Orthorhombic MgCdHgS3 from first principles

This crystal was derived from MgCdHgTe3 (Imm2; itself made from HgTe by substitution) by replacing Te by S.

Our DFT code relaxed the cell in r2SCAN, with our DFT code's soft PAW datasets, plane waves to 500 eV, Gaussian smearing of 0.02 eV. That geometry also served for the hybrid HSE06 (VASP).

Computing times, on virtual CPUs of a shared AMD EPYC server
Method | k-points | One run
r2SCAN (our DFT code) | 7×7×7 | 1.6 min on 1 CPU
r2SCAN+rVV10 (VASP) | 7×7×7 | not given
rMGGAC (VASP) | 7×7×7 | not given
r2SCAN0 (VASP) | 4×4×4 | not given
HSE06 (VASP) | 4×4×4 | not given
One run is the wall time to compute the 6-atom cell from scratch, at fixed geometry with those k-points, plus any analysis of its bands, orbitals and charges, which differs between methods.

Spin-orbit coupling is left out of the properties listed below, though the crystal holds Hg. The formation energy's elemental references include the S8 molecule. For the thermal conductivity, force constants were fitted to randomly displaced supercells, with k-meshes of their own, for the phonons' Boltzmann equation with three-phonon, four-phonon and isotope scattering. The crystal is perfect, ordered and at its 0 K volume, and conduction and scattering by electrons are left out. With r2SCAN or PBEsol, half of about 90 measured crystals came within a fifth and nine in ten within a factor of 2, not counting the softest and most anharmonic, for which no value is given. Heat that tunnels between modes is added, by Wigner's formula. A random alloy can conduct several times less than an ordered one, and tens of times less if its masses differ widely. A learned potential lacks long-range dipole forces, and is typically 10 to 25% from DFT.

The crystal is orthorhombic (Imm2). Its primitive cell in JSON:
{"lattice_angstrom": [[0.0, -4.1296, 0.0], [-4.1315, 0.0, 0.0], [2.0658, -2.0648, -8.6657]], "species": ["Mg", "Cd", "S", "S", "S", "Hg"], "fractional": [[0.333, 0.667, 0.334], [0.67, 0.33, 0.66], [0.7559, 0.7441, 0.4883], [0.0846, 0.4154, 0.8307], [0.4094, 0.0906, 0.1812], [0.9971, 0.0029, 0.0058]]}

Property | Method and value
Band gap (eV) | r2SCAN gives 1.44, HSE06 gives 2.04
Formation energy (eV/atom) | r2SCAN gives −0.902
Volume per atom (Å³) | r2SCAN gives 24.64
Mean lattice thermal conductivity at 300 K (W/(m K)) | r2SCAN gives 2.29

In r2SCAN the gap is direct; the valence edge is mainly S p; the conduction edge is mainly Hg s, S s and Cd s. r2SCAN0 typically makes a semiconductor's gap 0.7 eV too wide. The hybrid r2SCAN0 in the program VASP disagrees on the band gap, giving 2.92 eV.

At 0 K, r2SCAN finds no imaginary vibration at the zone centre.